Relaxed structures: GeBiSbTe4

In GeBiSbTe4, every Sb atom was replaced by As or In. Each began in the structure of GeBiSbTe4, and the atoms and the lattice relaxed within its symmetry.

GeBiInTe4 (I-4m2), unstable to distortion according to a learned potential, relaxed in PBEsol (Quantum ESPRESSO):
{"group": "I-4m2", "cell": {"a": 6.065, "c": 11.775}, "sites": [["Bi", "2d", 0, 0.5, 0.75], ["Ge", "2a", 0, 0, 0], ["In", "2b", 0, 0, 0.5], ["Te", "4e", 0, 0, 0.2471], ["Te", "4f", 0, 0.5, 0.0127]]}

GeBiAsTe4 (I-4m2), held on the lattice of GeBiSbTe4, relaxed in PBEsol (Quantum ESPRESSO):
{"group": "I-4m2", "cell": {"a": 6.081, "c": 11.918}, "sites": [["As", "2b", 0, 0, 0.5], ["Bi", "2d", 0, 0.5, 0.75], ["Ge", "2a", 0, 0, 0], ["Te", "4e", 0, 0, 0.2549], ["Te", "4f", 0, 0.5, 0.0112]]}
